Relaxed structures: Mg2Pd9Au

In Mg2Pd9Au, one Au atom in 4 was replaced by Ni or Ga. All runs used one cell of 48 atoms, in which the atoms and the lattice relaxed.

Mg2Pd9Au (P4/mmm), relaxed in r2SCAN+rVV10:
{"group": "P4/mmm", "cell": {"a": 3.922, "c": 11.758}, "sites": [["Au", "1a", 0, 0, 0], ["Mg", "2g", 0, 0, 0.3347], ["Pd", "1c", 0.5, 0.5, 0], ["Pd", "2e", 0, 0.5, 0.5], ["Pd", "2h", 0.5, 0.5, 0.3351], ["Pd", "4i", 0, 0.5, 0.1698]]}

Mg2Pd9Au (P4/mmm), relaxed in HSE06:
{"group": "P4/mmm", "cell": {"a": 3.952, "c": 11.784}, "sites": [["Au", "1a", 0, 0, 0], ["Mg", "2g", 0, 0, 0.3345], ["Pd", "1c", 0.5, 0.5, 0], ["Pd", "2e", 0, 0.5, 0.5], ["Pd", "2h", 0.5, 0.5, 0.3357], ["Pd", "4i", 0, 0.5, 0.1702]]}

Mg2Pd9Au (P4/mmm), relaxed in HISS:
{"group": "P4/mmm", "cell": {"a": 3.948, "c": 11.815}, "sites": [["Au", "1a", 0, 0, 0], ["Mg", "2g", 0, 0, 0.334], ["Pd", "1c", 0.5, 0.5, 0], ["Pd", "2e", 0, 0.5, 0.5], ["Pd", "2h", 0.5, 0.5, 0.3357], ["Pd", "4i", 0, 0.5, 0.1703]]}

Ni substituting for Au in Mg2Pd9Au (P4/mmm), 1 in 4, spin-polarized, relaxed in r2SCAN:
{"group": "I4/mmm", "cell": {"a": 7.845, "c": 23.658}, "sites": [["Au", "2b", 0, 0, 0.5], ["Au", "4c", 0, 0.5, 0], ["Mg", "4e", 0, 0, 0.1677], ["Mg", "4e", 0, 0, 0.3333], ["Mg", "8g", 0, 0.5, 0.1667], ["Ni", "2a", 0, 0, 0], ["Pd", "8h", 0.2425, 0.2425, 0], ["Pd", "16m", 0.2497, 0.2497, 0.1671], ["Pd", "16n", 0, 0.2464, 0.084], ["Pd", "16n", 0, 0.2502, 0.2502], ["Pd", "16n", 0, 0.2505, 0.416]]}

Ni substituting for Au in Mg2Pd9Au (P4/mmm), 1 in 4, spin-polarized, relaxed in PBEsol:
{"group": "I4/mmm", "cell": {"a": 7.796, "c": 23.423}, "sites": [["Au", "2b", 0, 0, 0.5], ["Au", "4c", 0, 0.5, 0], ["Mg", "4e", 0, 0, 0.1676], ["Mg", "4e", 0, 0, 0.3332], ["Mg", "8g", 0, 0.5, 0.1665], ["Ni", "2a", 0, 0, 0], ["Pd", "8h", 0.2448, 0.2448, 0], ["Pd", "16m", 0.2492, 0.2492, 0.1667], ["Pd", "16n", 0, 0.2453, 0.0829], ["Pd", "16n", 0, 0.2503, 0.2503], ["Pd", "16n", 0, 0.2509, 0.4162]]}

Ni substituting for Au in Mg2Pd9Au (P4/mmm), 1 in 4, spin-polarized, relaxed in r2SCAN+rVV10:
{"group": "I4/mmm", "cell": {"a": 7.81, "c": 23.551}, "sites": [["Au", "2b", 0, 0, 0.5], ["Au", "4c", 0, 0.5, 0], ["Mg", "4e", 0, 0, 0.1677], ["Mg", "4e", 0, 0, 0.3332], ["Mg", "8g", 0, 0.5, 0.1667], ["Ni", "2a", 0, 0, 0], ["Pd", "8h", 0.2429, 0.2429, 0], ["Pd", "16m", 0.2496, 0.2496, 0.167], ["Pd", "16n", 0, 0.2463, 0.0839], ["Pd", "16n", 0, 0.2502, 0.2502], ["Pd", "16n", 0, 0.2505, 0.416]]}

Ga substituting for Au in Mg2Pd9Au (P4/mmm), 1 in 4, relaxed in r2SCAN:
{"group": "I4/mmm", "cell": {"a": 7.846, "c": 23.733}, "sites": [["Au", "2b", 0, 0, 0.5], ["Au", "4c", 0, 0.5, 0], ["Ga", "2a", 0, 0, 0], ["Mg", "4e", 0, 0, 0.1679], ["Mg", "4e", 0, 0, 0.333], ["Mg", "8g", 0, 0.5, 0.167], ["Pd", "8h", 0.2436, 0.2436, 0], ["Pd", "16m", 0.2497, 0.2497, 0.1673], ["Pd", "16n", 0, 0.2471, 0.0841], ["Pd", "16n", 0, 0.2501, 0.4157], ["Pd", "16n", 0, 0.2503, 0.2501]]}

Ga substituting for Au in Mg2Pd9Au (P4/mmm), 1 in 4, relaxed in PBEsol:
{"group": "I4/mmm", "cell": {"a": 7.796, "c": 23.53}, "sites": [["Au", "2b", 0, 0, 0.5], ["Au", "4c", 0, 0.5, 0], ["Ga", "2a", 0, 0, 0], ["Mg", "4e", 0, 0, 0.1677], ["Mg", "4e", 0, 0, 0.333], ["Mg", "8g", 0, 0.5, 0.1668], ["Pd", "8h", 0.2452, 0.2452, 0], ["Pd", "16m", 0.2497, 0.2497, 0.167], ["Pd", "16n", 0, 0.2474, 0.0835], ["Pd", "16n", 0, 0.2502, 0.4161], ["Pd", "16n", 0, 0.2504, 0.2501]]}

Ga substituting for Au in Mg2Pd9Au (P4/mmm), 1 in 4, relaxed in r2SCAN+rVV10:
{"group": "I4/mmm", "cell": {"a": 7.811, "c": 23.62}, "sites": [["Au", "2b", 0, 0, 0.5], ["Au", "4c", 0, 0.5, 0], ["Ga", "2a", 0, 0, 0], ["Mg", "4e", 0, 0, 0.1679], ["Mg", "4e", 0, 0, 0.333], ["Mg", "8g", 0, 0.5, 0.167], ["Pd", "8h", 0.2441, 0.2441, 0], ["Pd", "16m", 0.2497, 0.2497, 0.1672], ["Pd", "16n", 0, 0.2472, 0.084], ["Pd", "16n", 0, 0.2502, 0.4157], ["Pd", "16n", 0, 0.2503, 0.2501]]}

Ga substituting for Au in Mg2Pd9Au (P4/mmm), 1 in 4, relaxed in HSE06:
{"group": "I4/mmm", "cell": {"a": 7.799, "c": 24.143}, "sites": [["Au", "2b", 0, 0, 0.5], ["Au", "4c", 0, 0.5, 0], ["Ga", "2a", 0, 0, 0], ["Mg", "4e", 0, 0, 0.1677], ["Mg", "4e", 0, 0, 0.3336], ["Mg", "8g", 0, 0.5, 0.1669], ["Pd", "8h", 0.2413, 0.2413, 0], ["Pd", "16m", 0.2499, 0.2499, 0.3327], ["Pd", "16n", 0, 0.2474, 0.0843], ["Pd", "16n", 0, 0.2501, 0.25], ["Pd", "16n", 0, 0.2501, 0.4161]]}

Ga substituting for Au in Mg2Pd9Au (P4/mmm), 1 in 4, relaxed in HISS:
{"group": "I4/mmm", "cell": {"a": 7.728, "c": 24.644}, "sites": [["Au", "2b", 0, 0, 0.5], ["Au", "4c", 0, 0.5, 0], ["Ga", "2a", 0, 0, 0], ["Mg", "4e", 0, 0, 0.1672], ["Mg", "4e", 0, 0, 0.3344], ["Mg", "8g", 0, 0.5, 0.1665], ["Pd", "8h", 0.2377, 0.2377, 0], ["Pd", "16m", 0.2489, 0.2489, 0.333], ["Pd", "16n", 0, 0.2479, 0.0847], ["Pd", "16n", 0, 0.25, 0.2498], ["Pd", "16n", 0, 0.2502, 0.4167]]}
